Relaxed structures: BiTaO4

In BiTaO4, one Ta atom in 4 (site 1 of 2) was replaced by Co or Ni. All runs used one cell of 24 atoms, in which the atoms and the lattice relaxed.

Co substituting for Ta (site 1 of 2) in BiTaO4 (P-1), 1 in 4, spin-polarized, relaxed in HSE06:
24
Lattice="5.4966 0.0428 0.0118 -0.3848 7.6051 -0.0493 -0.0017 -1.7096 7.4983" pbc="T T T"
O 1.466 5.089 0.408
Bi 3.741 6.645 0.636
O 5.192 0.925 1.049
O 2.649 0.577 1.364
Ta 3.824 2.407 1.551
O 5.028 3.79 1.743
O 2.126 3.086 2.085
Co 1.125 4.65 2.252
O -0.007 6.146 2.457
O 2.51 5.586 2.643
Bi 1.093 0.604 2.904
O 4.255 1.729 3.379
O 0.732 4.303 4.08
Bi 4.274 5.294 4.349
O 2.495 0.158 4.757
O 5.191 -0.332 5.003
Ta 3.99 1.295 5.223
O 2.965 2.952 5.426
O 0.208 2.079 5.795
Ta 1.277 3.631 6.08
O -0.243 4.936 6.338
O 2.439 5.391 6.258
Bi 1.503 -0.501 6.638
O 3.487 0.82 7.111

Co substituting for Ta (site 1 of 2) in BiTaO4 (P-1), 1 in 4, spin-polarized, relaxed in PBEsol:
24
Lattice="5.4734 0.0235 0.0183 -0.4095 7.5481 0.001 0.0129 -1.6467 7.4512" pbc="T T T"
O 1.539 5.034 0.445
Bi 3.665 6.512 0.768
O 5.17 0.946 1.009
O 2.639 0.58 1.356
Ta 3.803 2.397 1.54
O 5.002 3.803 1.71
O 2.098 3.053 2.145
Co 1.119 4.646 2.284
O -0.056 6.127 2.453
O 2.473 5.609 2.714
Bi 1.073 0.644 2.918
O 4.302 1.747 3.361
O 0.706 4.252 4.088
Bi 4.129 5.204 4.413
O 2.484 0.189 4.701
O 5.157 -0.33 5.005
Ta 3.979 1.293 5.211
O 3.004 3.011 5.345
O 0.254 2.038 5.821
Ta 1.287 3.626 6.046
O 2.455 5.381 6.221
O -0.211 4.908 6.392
Bi 1.426 -0.495 6.624
O 3.426 0.922 7.076

Co substituting for Ta (site 1 of 2) in BiTaO4 (P-1), 1 in 4, spin-polarized, relaxed in r2SCAN:
24
Lattice="5.5108 0.027 0.0192 -0.4076 7.5813 -0.0506 0.0132 -1.7048 7.4972" pbc="T T T"
O 1.486 5.05 0.398
Bi 3.717 6.581 0.672
O 5.205 0.914 1.035
O 2.651 0.568 1.363
Ta 3.837 2.393 1.549
O 5.053 3.778 1.733
O 2.147 3.083 2.106
Co 1.139 4.661 2.257
O -0.049 6.147 2.441
O 2.463 5.618 2.652
Bi 1.094 0.614 2.927
O 4.282 1.709 3.375
O 0.738 4.284 4.079
Bi 4.231 5.225 4.376
O 2.502 0.131 4.741
O 5.201 -0.358 5.024
Ta 3.999 1.259 5.227
O 2.987 2.941 5.404
O 0.22 2.055 5.785
Ta 1.289 3.605 6.062
O 2.455 5.368 6.25
O -0.226 4.911 6.362
Bi 1.477 -0.528 6.659
O 3.499 0.833 7.113

Co substituting for Ta (site 1 of 2) in BiTaO4 (P-1), 1 in 4, spin-polarized, relaxed in r2SCAN+rVV10:
24
Lattice="5.48 0.0285 0.0159 -0.4029 7.5249 -0.0396 0.0082 -1.6818 7.4687" pbc="T T T"
O 1.505 5.019 0.412
Bi 3.706 6.501 0.706
O 5.176 0.924 1.015
O 2.639 0.558 1.354
Ta 3.811 2.382 1.532
O 5.008 3.784 1.708
O 2.107 3.042 2.109
Co 1.126 4.633 2.258
O -0.05 6.119 2.433
O 2.467 5.581 2.67
Bi 1.094 0.637 2.92
O 4.274 1.716 3.357
O 0.719 4.241 4.073
Bi 4.164 5.17 4.379
O 2.49 0.135 4.711
O 5.166 -0.364 5.009
Ta 3.982 1.254 5.204
O 2.995 2.956 5.364
O 0.246 2.012 5.785
Ta 1.285 3.589 6.041
O 2.448 5.343 6.217
O -0.229 4.868 6.361
Bi 1.444 -0.508 6.638
O 3.451 0.865 7.08

Ni substituting for Ta (site 1 of 2) in BiTaO4 (P-1), 1 in 4, spin-polarized, relaxed in HSE06:
24
Lattice="5.4482 0.0415 0.0178 -0.3802 7.5521 0.01 0.008 -1.6417 7.499" pbc="T T T"
O 1.548 5.063 0.478
Bi 3.733 6.504 0.887
O 5.164 0.943 1.074
O 2.65 0.57 1.349
Ta 3.796 2.409 1.537
O 4.974 3.817 1.701
O 2.096 3.048 2.158
Ni 1.09 4.625 2.309
O 0.012 6.149 2.463
O 2.577 5.594 2.806
Bi 1.11 0.661 2.885
O 4.253 1.762 3.387
O 0.628 4.279 4.065
Bi 4.072 5.249 4.484
O 2.464 0.247 4.78
O 5.106 -0.332 5.031
Ta 3.967 1.336 5.225
O 2.99 3.049 5.379
O 0.264 2.066 5.845
Ta 1.288 3.637 6.157
O 2.434 5.397 6.183
O -0.192 4.901 6.398
Bi 1.455 -0.481 6.616
O 3.432 0.931 7.121

Ni substituting for Ta (site 1 of 2) in BiTaO4 (P-1), 1 in 4, spin-polarized, relaxed in PBEsol:
24
Lattice="5.4415 0.04 0.0208 -0.3819 7.5323 0.0754 0.0122 -1.572 7.4512" pbc="T T T"
O 1.598 5.039 0.523
O 5.158 1.002 1.027
Bi 3.69 6.442 0.951
O 2.654 0.583 1.357
Ta 3.788 2.423 1.531
O 4.933 3.873 1.683
O 2.04 2.98 2.179
Ni 1.082 4.612 2.34
O 0.004 6.15 2.53
O 2.59 5.538 2.832
Bi 1.093 0.72 2.898
O 4.31 1.824 3.374
O 0.63 4.239 4.122
Bi 4.061 5.261 4.517
O 2.471 0.308 4.722
O 5.11 -0.26 5.041
Ta 3.974 1.381 5.216
O 3.021 3.135 5.326
O 0.285 2.077 5.889
Ta 1.301 3.677 6.128
O 2.448 5.436 6.22
O -0.165 4.941 6.456
Bi 1.412 -0.422 6.623
O 3.373 1.049 7.083

Ni substituting for Ta (site 1 of 2) in BiTaO4 (P-1), 1 in 4, spin-polarized, relaxed in r2SCAN:
24
Lattice="5.4603 0.041 0.0193 -0.3817 7.5473 0.0219 0.0102 -1.6286 7.4973" pbc="T T T"
O 1.573 5.054 0.483
Bi 3.732 6.471 0.907
O 5.177 0.966 1.053
O 2.658 0.566 1.352
Ta 3.808 2.412 1.527
O 4.975 3.837 1.692
O 2.085 3.021 2.161
Ni 1.095 4.622 2.317
O 0.01 6.158 2.487
O 2.589 5.582 2.812
Bi 1.113 0.686 2.898
O 4.279 1.774 3.385
O 0.638 4.258 4.09
Bi 4.076 5.24 4.497
O 2.469 0.258 4.766
O 5.116 -0.317 5.052
Ta 3.976 1.339 5.224
O 3.007 3.071 5.365
O 0.268 2.064 5.861
Ta 1.295 3.64 6.151
O 2.445 5.407 6.198
O -0.177 4.911 6.428
Bi 1.435 -0.472 6.637
O 3.424 0.969 7.118

Ni substituting for Ta (site 1 of 2) in BiTaO4 (P-1), 1 in 4, spin-polarized, relaxed in r2SCAN+rVV10:
24
Lattice="5.4444 0.0432 0.0183 -0.3773 7.5032 0.0259 0.0081 -1.6151 7.4677" pbc="T T T"
O 1.577 5.028 0.49
Bi 3.725 6.416 0.906
O 5.164 0.971 1.033
O 2.651 0.561 1.345
Ta 3.797 2.4 1.518
O 4.951 3.838 1.673
O 2.067 2.996 2.156
Ni 1.089 4.597 2.311
O 0.008 6.128 2.489
O 2.58 5.552 2.814
Bi 1.113 0.694 2.898
O 4.28 1.778 3.367
O 0.632 4.215 4.08
Bi 4.055 5.203 4.481
O 2.47 0.25 4.737
O 5.105 -0.316 5.034
Ta 3.969 1.331 5.203
O 3.01 3.072 5.329
O 0.283 2.034 5.852
Ta 1.295 3.625 6.124
O 2.443 5.385 6.177
O -0.176 4.884 6.413
Bi 1.417 -0.456 6.627
O 3.396 0.989 7.086
